Monoclinic In2Ga2SSe3 from first principles

The starting structure is that of InSe (R3m), with 1/2 of the In replaced by Ga and 1/4 of the Se replaced by S in one ordered arrangement.

Method
GPAW relaxed the cell in PBE+D3(BJ), with GPAW's PBE PAW data sets, plane waves to 550 eV, Gaussian smearing of 0.02 eV, D3(BJ) dispersion. That geometry also served for the hybrid PBE0@PBE (GPAW). A copy was also relaxed with the machine-learned potential PET-OMAD-S+D3(BJ).

Computing times, on virtual CPUs of a shared server
Method | k-points | One run
PBE+D3(BJ) (GPAW) | 7×4×7 | 5 min on 4 CPUs
PBE0@PBE (GPAW) | 4×2×4 | 5.2 min on 2 CPUs
PET-OMAD-S+D3(BJ) | n/a | under 1 s on 1 CPU
One run is the wall time to compute the 8-atom cell from scratch, at fixed geometry with those k-points, plus any analysis of its bands, orbitals and charges, which differs between methods.

The formation energy's elemental references include the S8 molecule.

Structure
Monoclinic, Cm (No. 8), with a = 16.324 Å, b = 3.837 Å, c = 6.689 Å, β = 97.8°
S 2a (0.4346, 0, 0.819)
Ga 2a (0.9953, 0, 0.997), 2a (0.6704, 0, 0.561)
Se 2a (0.9231, 0, 0.299), 2a (0.2403, 0, 0.420), 2a (0.7435, 0, 0.907)
In 2a (0.1573, 0, 0.050), 2a (0.5085, 0, 0.505)

Properties
Property | Method and value
Band gap (eV) | PBE+D3(BJ) gives 0.57, PBE0@PBE gives 1.86
Formation energy (eV/atom) | PBE+D3(BJ) gives −0.546, PET-OMAD-S+D3(BJ) gives −0.503
Volume per atom (Å³) | PBE+D3(BJ) gives 25.94, PET-OMAD-S+D3(BJ) gives 24.30
Bulk modulus (GPa) | PET-OMAD-S+D3(BJ) gives 37
Harmonic-mean electron mass (m_e) | PBE+D3(BJ) gives 0.115
Harmonic-mean hole mass (m_e) | PBE+D3(BJ) gives 0.19

In PBE+D3(BJ) the gap is direct; the valence edge is mainly Se p and S p.

Stability
At 0 K, PET-OMAD-S+D3(BJ) finds no imaginary vibration in a supercell of 32 atoms.